Relaxed structures: In2GaP3

In In2GaP3, every In atom was replaced by Al or Sb. Each began in the structure of In2GaP3, and the atoms and the lattice relaxed within its symmetry.

In2GaP3 (Imm2), relaxed in PBE (CP2K):
{"group": "Imm2", "cell": {"a": 4.11, "b": 12.346, "c": 5.839}, "sites": [["Ga", "2a", 0, 0, 0.0013], ["In", "4d", 0, 0.3359, 0.0002], ["P", "2b", 0, 0.5, 0.2755], ["P", "4d", 0, 0.1589, 0.2364]]}

Al2GaP3 (Imm2), relaxed in PBE (CP2K):
{"group": "Imm2", "cell": {"a": 3.9, "b": 11.696, "c": 5.515}, "sites": [["Al", "4d", 0, 0.3332, 0], ["Ga", "2a", 0, 0, 0.9998], ["P", "2b", 0, 0.5, 0.2481], ["P", "4d", 0, 0.1672, 0.2511]]}

Sb2GaP3 (Imm2), held on the lattice of In2GaP3, relaxed in PBEsol (VASP):
{"group": "Imm2", "cell": {"a": 4.042, "b": 12.148, "c": 5.743}, "sites": [["Ga", "2a", 0, 0, 0.0457], ["P", "2b", 0, 0.5, 0.349], ["P", "4d", 0, 0.181, 0.2075], ["Sb", "4d", 0, 0.3695, 0.9702]]}

Sb2GaP3 (Imm2), held on the lattice of In2GaP3, relaxed in r2SCAN (VASP):
{"group": "Imm2", "cell": {"a": 4.058, "b": 12.194, "c": 5.768}, "sites": [["Ga", "2a", 0, 0, 0.9589], ["P", "2b", 0, 0.5, 0.6505], ["P", "4d", 0, 0.1804, 0.7917], ["Sb", "4d", 0, 0.3681, 0.0286]]}

Sb2GaP3 (Imm2), held on the lattice of In2GaP3, relaxed in PBE (CP2K):
{"group": "Imm2", "cell": {"a": 4.11, "b": 12.346, "c": 5.837}, "sites": [["Ga", "2a", 0, 0, 0.9576], ["P", "2b", 0, 0.5, 0.6532], ["P", "4d", 0, 0.179, 0.7914], ["Sb", "4d", 0, 0.3675, 0.0282]]}
